Relaxed structures: Sc2Ge2S5

Sheets with different numbers of (0001) layers were taken from layered Sc2Ge2S5, stacked as in the bulk. Indices refer to the conventional cell of the ordered crystal (P-3m1). Each sheet stands free in vacuum, and its atoms and in-plane lattice relaxed.

A sheet of Sc2Ge2S5 (P-3m1), 1 layer, relaxed in rev-vdW-DF2 (VASP):
9
Lattice="3.7621 0 0 -1.881 3.2581 0 0 0 25.1596" pbc="T T F"
S 1.881 1.086 6.499
Sc 0 0 7.692
S 0 2.172 9.387
Ge 1.881 1.086 10.999
S 0 0 12.58
Ge 0 2.172 14.161
S 1.881 1.086 15.773
Sc 0 0 17.467
S 0 2.172 18.661

A sheet of Sc2Ge2S5 (P-3m1), 2 layers, relaxed in rev-vdW-DF2 (VASP):
18
Lattice="3.7625 0 0 -1.8812 3.2584 0 0 0 40.3442" pbc="T T F"
S 1.881 1.086 6.515
Sc 0 0 7.708
S 0 2.172 9.402
Ge 1.881 1.086 11.013
S 0 0 12.592
Ge 0 2.172 14.171
S 1.881 1.086 15.781
Sc 0 0 17.471
S 0 2.172 18.667
S 1.881 1.086 21.678
Sc 0 0 22.873
S 0 2.172 24.563
Ge 1.881 1.086 26.173
S 0 0 27.752
Ge 0 2.172 29.331
S 1.881 1.086 30.942
Sc 0 0 32.636
S 0 2.172 33.829
